Relaxed structures: Ag5HgSn2

In Ag5HgSn2, one Sn atom in 8 (site 1 of 2) was replaced by As, Cd or In. All runs used one cell of 32 atoms, in which the atoms and the lattice relaxed.

Ag5HgSn2 (Pm), relaxed in PBEsol:
{"group": "Pm", "cell": {"a": 5.298, "b": 4.776, "c": 5.991, "beta": 90.18}, "sites": [["Ag", "1a", 0.1627, 0, 0.248], ["Ag", "1a", 0.6822, 0, 0.4994], ["Ag", "1b", 0.3176, 0.5, 0.994], ["Ag", "1b", 0.8194, 0.5, 0.7575], ["Ag", "1b", 0.8499, 0.5, 0.2538], ["Hg", "1a", 0.1545, 0, 0.7457], ["Sn", "1a", 0.662, 0, 0.0169], ["Sn", "1b", 0.3516, 0.5, 0.4846]]}

As substituting for Sn (site 1 of 2) in Ag5HgSn2 (Pm), 1 in 8, relaxed in r2SCAN:
32
Lattice="5.332 4.8018 6.0494 -5.332 4.8018 -6.0494 -5.3958 -4.8018 6.1048" pbc="T T T"
Ag -4.421 4.802 -4.565
Hg -4.537 4.802 -1.528
Ag -6.348 2.375 -1.428
Ag -3.64 2.404 0.003
Sn -1.786 0 0.097
Sn -1.797 4.802 0.094
As -7.13 0 0.296
Ag -4.497 0 1.518
Ag -6.182 2.395 1.547
Ag -0.804 2.397 1.541
Ag -4.507 4.802 1.496
Ag 0.854 4.802 1.508
Ag -0.804 7.207 1.541
Ag -7.104 0 3.05
Ag -1.701 0 3.013
Sn -3.499 2.409 2.986
Sn 1.855 2.424 2.954
Ag -1.744 4.802 3.025
Sn 1.855 7.179 2.954
Hg -4.583 0 4.545
Hg -4.54 4.802 4.543
Ag -6.366 -2.413 4.624
Ag -6.366 2.413 4.624
Ag -1.016 2.427 4.622
Hg 0.748 4.802 4.56
Ag -3.672 -2.415 6.073
Ag -3.672 2.415 6.073
Ag 1.692 2.398 6.052
Sn -1.859 0 6.155
Ag -0.85 2.407 7.597
Sn 1.832 2.392 9.036
Ag -1.742 0 9.07

As substituting for Sn (site 1 of 2) in Ag5HgSn2 (Pm), 1 in 8, relaxed in PBEsol:
32
Lattice="5.2506 4.774 5.9511 -5.2506 4.774 -5.9511 -5.3029 -4.774 5.9963" pbc="T T T"
Ag -4.358 4.774 -4.489
Hg -4.459 4.774 -1.502
Ag -6.229 2.369 -1.414
Ag -3.585 2.394 -0.014
Sn -1.777 0 0.088
Sn -1.781 4.774 0.102
As -7.042 0 0.229
Ag -4.437 0 1.486
Ag -6.09 2.377 1.512
Ag -0.796 2.382 1.514
Ag -4.435 4.774 1.486
Ag 0.841 4.774 1.498
Ag -0.796 7.166 1.514
Sn -3.44 2.389 2.922
Sn 1.841 2.402 2.895
Sn 1.841 7.147 2.895
Ag -6.984 0 2.983
Ag -1.683 0 2.974
Ag -1.722 4.774 3.003
Ag -6.236 -2.392 4.541
Hg -4.499 0 4.476
Ag -6.236 2.392 4.541
Ag -0.978 2.405 4.537
Hg -4.449 4.774 4.48
Hg 0.745 4.774 4.486
Ag 1.665 2.38 5.937
Ag -3.601 -2.399 5.96
Ag -3.601 2.399 5.96
Sn -1.829 0 6.058
Ag -0.839 2.397 7.463
Ag -1.708 0 8.946
Sn 1.811 2.385 8.873

Cd substituting for Sn (site 1 of 2) in Ag5HgSn2 (Pm), 1 in 8, relaxed in r2SCAN:
32
Lattice="5.3033 4.8277 6.0405 -5.3033 4.8277 -6.0405 -5.36 -4.8277 6.0897" pbc="T T T"
Ag -4.412 4.828 -4.531
Ag -6.304 2.413 -1.456
Hg -4.501 4.828 -1.522
Ag -3.629 2.422 -0.001
Cd -7.141 0 0.11
Sn -1.799 0 0.07
Sn -1.788 4.828 0.089
Ag -4.506 0 1.505
Ag -6.17 2.398 1.542
Ag -0.811 2.409 1.523
Ag 0.859 4.828 1.537
Ag -0.811 7.246 1.523
Ag -4.475 4.828 1.559
Sn 1.854 2.428 2.949
Sn 1.854 7.227 2.949
Ag -7.062 0 2.994
Ag -1.713 0 2.996
Sn -3.497 2.406 2.962
Ag -1.74 4.828 3.026
Ag -6.289 -2.415 4.601
Hg -4.534 0 4.551
Ag -6.289 2.415 4.601
Ag -1.001 2.414 4.584
Hg -4.442 4.828 4.614
Hg 0.707 4.828 4.578
Ag 1.674 2.406 6.04
Ag -3.613 -2.413 6.084
Ag -3.613 2.413 6.084
Sn -1.8 0 6.173
Ag -0.866 2.43 7.582
Sn 1.806 2.422 9.002
Ag -1.71 0 9.119

Cd substituting for Sn (site 1 of 2) in Ag5HgSn2 (Pm), 1 in 8, relaxed in PBEsol:
32
Lattice="5.2421 4.7873 5.9398 -5.2421 4.7873 -5.9398 -5.292 -4.7873 5.9829" pbc="T T T"
Ag -4.36 4.787 -4.453
Hg -4.449 4.787 -1.496
Ag -6.215 2.391 -1.433
Ag -3.587 2.4 -0.016
Cd -7.06 0 0.101
Sn -1.788 0 0.076
Sn -1.783 4.787 0.088
Ag -4.451 0 1.486
Ag -6.097 2.377 1.511
Ag -0.798 2.389 1.502
Ag -4.424 4.787 1.523
Ag 0.848 4.787 1.509
Ag -0.798 7.185 1.502
Sn -3.443 2.385 2.9
Sn 1.842 2.409 2.899
Sn 1.842 7.166 2.899
Ag -6.979 0 2.961
Ag -1.695 0 2.965
Ag -1.721 4.787 2.986
Ag -6.195 -2.395 4.524
Hg -4.476 0 4.474
Ag -6.195 2.395 4.524
Ag -0.972 2.396 4.506
Hg -4.396 4.787 4.519
Hg 0.713 4.787 4.496
Ag 1.655 2.388 5.924
Ag -3.573 -2.396 5.964
Ag -3.573 2.396 5.964
Sn -1.795 0 6.065
Ag -0.854 2.41 7.451
Sn 1.799 2.402 8.84
Ag -1.692 0 8.968

In substituting for Sn (site 1 of 2) in Ag5HgSn2 (Pm), 1 in 8, relaxed in r2SCAN:
32
Lattice="5.3158 4.8242 6.0539 -5.3158 4.8242 -6.0539 -5.3754 -4.8242 6.1058" pbc="T T T"
Ag -4.44 4.824 -4.538
Ag -6.324 2.405 -1.453
Hg -4.518 4.824 -1.524
Ag -3.644 2.416 -0.002
In -7.147 0 0.119
Sn -1.803 0 0.09
Sn -1.793 4.824 0.095
Ag -4.494 0 1.527
Ag -0.812 2.41 1.532
Ag 0.87 4.824 1.518
Ag -0.812 7.239 1.532
Ag -6.179 2.399 1.555
Ag -4.483 4.824 1.552
Ag -7.066 0 3.028
Ag -1.717 0 3.017
Sn -3.501 2.407 2.967
Sn 1.854 2.421 2.957
Ag -1.724 4.824 3.023
Sn 1.854 7.227 2.957
Ag -6.323 -2.413 4.62
Hg -4.54 0 4.566
Ag -6.323 2.413 4.62
Ag -1.008 2.419 4.6
Hg -4.5 4.824 4.596
Hg 0.757 4.824 4.56
Ag -3.641 -2.418 6.093
Ag -3.641 2.418 6.093
Ag 1.672 2.409 6.052
Sn -1.808 0 6.187
Ag -0.863 2.425 7.609
Sn 1.815 2.417 9.021
Ag -1.725 0 9.124

In substituting for Sn (site 1 of 2) in Ag5HgSn2 (Pm), 1 in 8, relaxed in PBEsol:
32
Lattice="5.2498 4.7831 5.955 -5.2498 4.7831 -5.955 -5.3095 -4.7831 6.0068" pbc="T T T"
Ag -4.383 4.783 -4.463
Hg -4.461 4.783 -1.495
Ag -6.229 2.384 -1.429
Ag -3.6 2.393 -0.012
In -7.069 0 0.118
Sn -1.791 0 0.092
Sn -1.786 4.783 0.094
Ag -4.443 0 1.507
Ag -6.104 2.38 1.531
Ag -0.802 2.389 1.51
Ag -4.431 4.783 1.523
Ag 0.856 4.783 1.495
Ag -0.802 7.177 1.51
Sn -3.448 2.386 2.912
Sn 1.839 2.401 2.906
Sn 1.839 7.166 2.906
Ag -6.983 0 2.998
Ag -1.699 0 2.985
Ag -1.709 4.783 2.988
Ag -6.23 -2.393 4.548
Hg -4.484 0 4.494
Ag -6.23 2.393 4.548
Ag -0.979 2.399 4.526
Hg -4.452 4.783 4.512
Hg 0.755 4.783 4.484
Ag 1.65 2.39 5.943
Ag -3.603 -2.398 5.98
Ag -3.603 2.398 5.98
Sn -1.805 0 6.083
Ag -0.854 2.403 7.486
Sn 1.802 2.397 8.867
Ag -1.713 0 8.982
